Relaxed structures: MoTe2

A uniaxial stress strained a sheet of MoTe2 in its plane, at right angles to a shortest lattice vector. Positive strain is tensile. The atoms and the rest of the lattice relaxed, so that the only stress is the imposed one.

A sheet of MoTe2, -0.75% uniaxial strain in its plane, at right angles to a shortest lattice vector, relaxed in PBE (GPAW):
6
Lattice="6.3138 0 0 0 3.468 0 0 0 17.1617" pbc="T T F"
Te 0.911 0 6.514
Te 4.115 1.734 7.101
Mo 0.262 1.734 8.481
Mo 2.546 0 8.681
Te 5.008 0 10.061
Te 1.897 1.734 10.648

A sheet of MoTe2, +0.75% uniaxial strain in its plane, at right angles to a shortest lattice vector, relaxed in PBE (GPAW):
6
Lattice="6.4092 0 0 0 3.4306 0 0 0 17.1617" pbc="T T F"
Te 0.93 0 6.521
Te 4.191 1.715 7.1
Mo 0.257 1.715 8.492
Mo 2.594 0 8.67
Te 5.069 0 10.062
Te 1.921 1.715 10.641

A sheet of MoTe2, +1.5% uniaxial strain in its plane, at right angles to a shortest lattice vector, relaxed in PBE (GPAW):
6
Lattice="6.4569 0 0 0 3.4103 0 0 0 17.1617" pbc="T T F"
Te 0.941 0 6.524
Te 4.23 1.705 7.096
Mo 0.253 1.705 8.498
Mo 2.619 0 8.664
Te 5.1 0 10.066
Te 1.932 1.705 10.638

A sheet of MoTe2, +1.5% uniaxial strain in its plane, at right angles to a shortest lattice vector, other dimensions held, relaxed in PBE (GPAW):
6
Lattice="6.4569 0 0 0 3.452 0 0 0 17.1617" pbc="T T F"
Te 0.936 0 6.529
Te 4.222 1.726 7.109
Mo 0.259 1.726 8.492
Mo 2.613 0 8.67
Te 5.108 0 10.053
Te 1.936 1.726 10.633
